Crystal record: Mg3Cd2ZnTe6 (P3m1)

Mg3Cd2ZnTe6 was modelled from Mg3Cd2ZnS6 (P3m1; itself made from CdS by substitution) by replacing S by Te.

We optimised the atoms and lattice with plane-wave r2SCAN in our DFT code, keeping the symmetry. We then ran the hybrid HSE06 (our DFT code) on the result.

Computing times, on virtual CPUs of a shared AMD EPYC server
Method | k-points | One run
r2SCAN (our DFT code) | 7×7×1 | 82 s on 1 CPU
r2SCAN+D3(BJ)-ATM (our DFT code) | 7×7×1 | 54 s on 1 CPU
LMBJ (VASP) | 7×7×1 | not given
HISS (our DFT code) | 4×4×1 | 69 s on 2 CPUs
HSE06 (our DFT code) | 4×4×1 | 63 s on 2 CPUs
One run is the wall time to compute the 12-atom cell from scratch, at fixed geometry with those k-points, plus any analysis of its bands, orbitals and charges, which differs between methods.

Spin-orbit coupling is left out of the properties listed below, though the crystal holds Te. For the thermal conductivity, force constants were fitted to randomly displaced supercells, with k-meshes of their own, for the phonons' Boltzmann equation with three-phonon, four-phonon and isotope scattering. The crystal is perfect, ordered and at its 0 K volume, and conduction and scattering by electrons are left out. With r2SCAN or PBEsol, half of about 90 measured crystals came within a fifth and nine in ten within a factor of 2, not counting the softest and most anharmonic, for which no value is given. A random alloy can conduct several times less than an ordered one, and tens of times less if its masses differ widely. A learned potential lacks long-range dipole forces, and is typically 10 to 25% from DFT.

The crystal is trigonal (P3m1). Its primitive cell in POSCAR format:
Mg3Cd2ZnTe6
1.0
4.5458 0 0
-2.2729 3.9368 0
0 0 22.4106
Mg Te Zn Cd
3 6 1 2
Direct
0.6667 0.3333 0.0038
0 0 0.8365
0.6667 0.3333 0.6691
0 0 0.2833
0.6667 0.3333 0.1293
0 0 0.6273
0.6667 0.3333 0.4551
0 0 0.9615
0.6667 0.3333 0.7941
0 0 0.1646
0 0 0.5008
0.6667 0.3333 0.3286

At 0 K, r2SCAN finds no imaginary vibration at the zone centre, though PBEsol in our DFT code finds a vibration that is very soft or unstable.

Method | Band gap (eV) | Formation energy (eV/atom) | Volume per atom (Å³) | Mean lattice thermal conductivity at 300 K (W/(m K))
r2SCAN | 1.55 | −0.799 | 33.42 | 4.62
HSE06 | 1.95 | n/a | n/a | n/a

In r2SCAN the gap is direct; the valence edge is mainly Te p; the conduction edge is mainly Zn s and Te s. The machine-learned potential PET-OMat-S+D3(BJ) disagrees on the mean lattice thermal conductivity at 300 K, giving 2.94 W/(m K). Local-orbital LDA in the program GPAW disagrees on the band gap, giving 0.88 eV.